Relaxed structures: In4NP2As

In In4NP2As, one N atom in 4 was replaced by C, S or Sb. All runs used one cell of 32 atoms, in which the atoms and the lattice relaxed.

In4NP2As (Pmm2), relaxed in r2SCAN+D3(BJ):
{"group": "Pmm2", "cell": {"a": 4.022, "b": 8.148, "c": 5.632}, "sites": [["As", "1a", 0, 0, 0.7529], ["In", "1c", 0.5, 0, 0.4645], ["In", "1d", 0.5, 0.5, 0.5603], ["In", "2g", 0, 0.2835, 0.9821], ["N", "1b", 0, 0.5, 0.7528], ["P", "2h", 0.5, 0.2708, 0.2526]]}

In4NP2As (Pmm2), relaxed in HSE06:
{"group": "Pmm2", "cell": {"a": 4.031, "b": 8.165, "c": 5.659}, "sites": [["As", "1a", 0, 0, 0.7526], ["In", "1c", 0.5, 0, 0.465], ["In", "1d", 0.5, 0.5, 0.5593], ["In", "2g", 0, 0.284, 0.9822], ["N", "1b", 0, 0.5, 0.7539], ["P", "2h", 0.5, 0.2707, 0.2524]]}

C substituting for N in In4NP2As (Pmm2), 1 in 4, relaxed in r2SCAN:
{"group": "Fmm2", "cell": {"a": 15.931, "b": 16.381, "c": 11.492}, "sites": [["As", "8b", 0.25, 0.25, 0.3723], ["As", "8c", 0, 0.2499, 0.871], ["C", "4a", 0, 0, 0.3729], ["In", "8c", 0, 0.1068, 0.2582], ["In", "8c", 0, 0.1077, 0.76], ["In", "8d", 0.1226, 0, 0.4701], ["In", "8d", 0.1255, 0, 0.9705], ["In", "16e", 0.1248, 0.2487, 0.5196], ["In", "16e", 0.249, 0.1076, 0.2602], ["N", "4a", 0, 0, 0.8733], ["N", "8d", 0.2498, 0, 0.8736], ["P", "16e", 0.1252, 0.1158, 0.1209], ["P", "16e", 0.1259, 0.1141, 0.6249]]}

C substituting for N in In4NP2As (Pmm2), 1 in 4, relaxed in PBEsol:
{"group": "Fmm2", "cell": {"a": 15.836, "b": 16.305, "c": 11.459}, "sites": [["As", "8b", 0.25, 0.25, 0.3721], ["As", "8c", 0, 0.25, 0.3707], ["C", "4a", 0, 0, 0.373], ["In", "8c", 0, 0.1066, 0.2581], ["In", "8c", 0, 0.1076, 0.76], ["In", "8d", 0.1226, 0, 0.4695], ["In", "8d", 0.1255, 0, 0.9702], ["In", "16e", 0.1248, 0.2485, 0.5202], ["In", "16e", 0.2489, 0.1075, 0.2602], ["N", "4a", 0, 0, 0.8737], ["N", "8d", 0.25, 0, 0.874], ["P", "16e", 0.1251, 0.1156, 0.1208], ["P", "16e", 0.126, 0.1136, 0.6247]]}

C substituting for N in In4NP2As (Pmm2), 1 in 4, relaxed in r2SCAN+D3(BJ):
{"group": "Fmm2", "cell": {"a": 15.851, "b": 16.315, "c": 11.443}, "sites": [["As", "8b", 0.25, 0.25, 0.3721], ["As", "8c", 0, 0.2499, 0.8708], ["C", "4a", 0, 0, 0.3731], ["In", "8c", 0, 0.1068, 0.2582], ["In", "8c", 0, 0.1078, 0.7601], ["In", "8d", 0.1227, 0, 0.4699], ["In", "8d", 0.1254, 0, 0.9703], ["In", "16e", 0.1248, 0.2486, 0.5199], ["In", "16e", 0.2489, 0.1077, 0.2603], ["N", "4a", 0, 0, 0.8735], ["N", "8d", 0.2499, 0, 0.8739], ["P", "16e", 0.1252, 0.1157, 0.1207], ["P", "16e", 0.126, 0.1139, 0.6248]]}

C substituting for N in In4NP2As (Pmm2), 1 in 4, relaxed in HSE06:
{"group": "Fmm2", "cell": {"a": 15.876, "b": 16.357, "c": 11.499}, "sites": [["As", "8b", 0.25, 0.25, 0.372], ["As", "8c", 0, 0.2498, 0.8707], ["C", "4a", 0, 0, 0.3727], ["In", "8c", 0, 0.1065, 0.2582], ["In", "8c", 0, 0.1075, 0.7601], ["In", "8d", 0.1223, 0, 0.4701], ["In", "8d", 0.1255, 0, 0.9706], ["In", "16e", 0.1248, 0.2487, 0.5202], ["In", "16e", 0.249, 0.1073, 0.2602], ["N", "4a", 0, 0, 0.8731], ["N", "8d", 0.2497, 0, 0.8733], ["P", "16e", 0.1252, 0.1157, 0.1209], ["P", "16e", 0.1259, 0.114, 0.6248]]}

S substituting for N in In4NP2As (Pmm2), 1 in 4, relaxed in r2SCAN:
{"group": "Fmm2", "cell": {"a": 16.439, "b": 16.495, "c": 11.439}, "sites": [["As", "8b", 0.25, 0.25, 0.1261], ["As", "8d", 0.2453, 0, 0.6226], ["In", "8c", 0, 0.1199, 0.5329], ["In", "8c", 0, 0.1491, 0.0164], ["In", "8d", 0.1065, 0, 0.7437], ["In", "8d", 0.1244, 0, 0.2562], ["In", "16e", 0.1091, 0.2496, 0.7392], ["In", "16e", 0.2498, 0.127, 0.4852], ["N", "4a", 0, 0, 0.629], ["N", "8c", 0, 0.2422, 0.6274], ["P", "16e", 0.1148, 0.1274, 0.3774], ["P", "16e", 0.1166, 0.1264, 0.8735], ["S", "4a", 0, 0, 0.1195]]}

S substituting for N in In4NP2As (Pmm2), 1 in 4, relaxed in PBEsol:
{"group": "Fmm2", "cell": {"a": 16.364, "b": 16.415, "c": 11.39}, "sites": [["As", "8b", 0.25, 0.25, 0.1265], ["As", "8d", 0.2451, 0, 0.6226], ["In", "8c", 0, 0.1198, 0.5329], ["In", "8c", 0, 0.1491, 0.0168], ["In", "8d", 0.1065, 0, 0.744], ["In", "8d", 0.124, 0, 0.2558], ["In", "16e", 0.1089, 0.2494, 0.7394], ["In", "16e", 0.2495, 0.1271, 0.4848], ["N", "4a", 0, 0, 0.6288], ["N", "8c", 0, 0.2417, 0.6273], ["P", "16e", 0.1144, 0.1276, 0.3773], ["P", "16e", 0.1166, 0.1263, 0.8737], ["S", "4a", 0, 0, 0.1185]]}

S substituting for N in In4NP2As (Pmm2), 1 in 4, relaxed in r2SCAN+D3(BJ):
{"group": "Fmm2", "cell": {"a": 16.369, "b": 16.426, "c": 11.378}, "sites": [["As", "8b", 0.25, 0.25, 0.1263], ["As", "8d", 0.2452, 0, 0.6226], ["In", "8c", 0, 0.1198, 0.5331], ["In", "8c", 0, 0.1491, 0.017], ["In", "8d", 0.1066, 0, 0.7439], ["In", "8d", 0.1243, 0, 0.2559], ["In", "16e", 0.1091, 0.2495, 0.7392], ["In", "16e", 0.2497, 0.127, 0.4849], ["N", "4a", 0, 0, 0.6288], ["N", "8c", 0, 0.2418, 0.6274], ["P", "16e", 0.1146, 0.1275, 0.3773], ["P", "16e", 0.1166, 0.1264, 0.8736], ["S", "4a", 0, 0, 0.1187]]}

S substituting for N in In4NP2As (Pmm2), 1 in 4, relaxed in HSE06:
{"group": "Fmm2", "cell": {"a": 16.416, "b": 16.47, "c": 11.435}, "sites": [["As", "8b", 0.25, 0.25, 0.1261], ["As", "8d", 0.2453, 0, 0.6227], ["In", "8c", 0, 0.12, 0.533], ["In", "8c", 0, 0.1492, 0.0162], ["In", "8d", 0.1064, 0, 0.7435], ["In", "8d", 0.1242, 0, 0.2563], ["In", "16e", 0.1089, 0.2496, 0.7391], ["In", "16e", 0.2498, 0.127, 0.4852], ["N", "4a", 0, 0, 0.6291], ["N", "8c", 0, 0.2425, 0.6274], ["P", "16e", 0.1148, 0.1275, 0.3775], ["P", "16e", 0.1166, 0.1265, 0.8734], ["S", "4a", 0, 0, 0.12]]}

Sb substituting for N in In4NP2As (Pmm2), 1 in 4, relaxed in r2SCAN:
{"group": "Fmm2", "cell": {"a": 16.442, "b": 16.503, "c": 11.585}, "sites": [["As", "8b", 0.25, 0.25, 0.3727], ["As", "8c", 0, 0.2432, 0.8752], ["In", "8c", 0, 0.1059, 0.7563], ["In", "8c", 0, 0.1294, 0.2361], ["In", "8d", 0.1189, 0, 0.9706], ["In", "8d", 0.1533, 0, 0.491], ["In", "16e", 0.1274, 0.2483, 0.5124], ["In", "16e", 0.2492, 0.1092, 0.2625], ["N", "4a", 0, 0, 0.8712], ["N", "8d", 0.2402, 0, 0.8739], ["P", "16e", 0.1284, 0.1174, 0.6303], ["P", "16e", 0.1291, 0.1176, 0.1183], ["Sb", "4a", 0, 0, 0.3832]]}

Sb substituting for N in In4NP2As (Pmm2), 1 in 4, relaxed in PBEsol:
{"group": "Fmm2", "cell": {"a": 16.368, "b": 16.428, "c": 11.535}, "sites": [["As", "8b", 0.25, 0.25, 0.3725], ["As", "8c", 0, 0.2432, 0.8751], ["In", "8c", 0, 0.1058, 0.7559], ["In", "8c", 0, 0.1288, 0.2363], ["In", "8d", 0.1186, 0, 0.9703], ["In", "8d", 0.1541, 0, 0.4909], ["In", "16e", 0.1274, 0.2484, 0.5128], ["In", "16e", 0.2493, 0.1091, 0.2623], ["N", "4a", 0, 0, 0.8712], ["N", "8d", 0.2396, 0, 0.8738], ["P", "16e", 0.1283, 0.1173, 0.63], ["P", "16e", 0.1292, 0.1172, 0.1184], ["Sb", "4a", 0, 0, 0.385]]}

Sb substituting for N in In4NP2As (Pmm2), 1 in 4, relaxed in r2SCAN+D3(BJ):
{"group": "Fmm2", "cell": {"a": 16.366, "b": 16.431, "c": 11.531}, "sites": [["As", "8b", 0.25, 0.25, 0.3726], ["As", "8c", 0, 0.2431, 0.8751], ["In", "8c", 0, 0.106, 0.7561], ["In", "8c", 0, 0.1294, 0.2362], ["In", "8d", 0.1188, 0, 0.9703], ["In", "8d", 0.1535, 0, 0.491], ["In", "16e", 0.1274, 0.2483, 0.5126], ["In", "16e", 0.2491, 0.1092, 0.2625], ["N", "4a", 0, 0, 0.8713], ["N", "8d", 0.24, 0, 0.8739], ["P", "16e", 0.1284, 0.1174, 0.6303], ["P", "16e", 0.1292, 0.1174, 0.1182], ["Sb", "4a", 0, 0, 0.3837]]}

Sb substituting for N in In4NP2As (Pmm2), 1 in 4, relaxed in HSE06:
{"group": "Fmm2", "cell": {"a": 16.414, "b": 16.477, "c": 11.572}, "sites": [["As", "8b", 0.25, 0.25, 0.3728], ["As", "8c", 0, 0.2431, 0.8752], ["In", "8c", 0, 0.1058, 0.7563], ["In", "8c", 0, 0.1293, 0.2362], ["In", "8d", 0.119, 0, 0.9707], ["In", "8d", 0.1532, 0, 0.4909], ["In", "16e", 0.1274, 0.2483, 0.5125], ["In", "16e", 0.2493, 0.109, 0.2624], ["N", "4a", 0, 0, 0.8711], ["N", "8d", 0.2403, 0, 0.8738], ["P", "16e", 0.1284, 0.1173, 0.6302], ["P", "16e", 0.1291, 0.1175, 0.1184], ["Sb", "4a", 0, 0, 0.383]]}
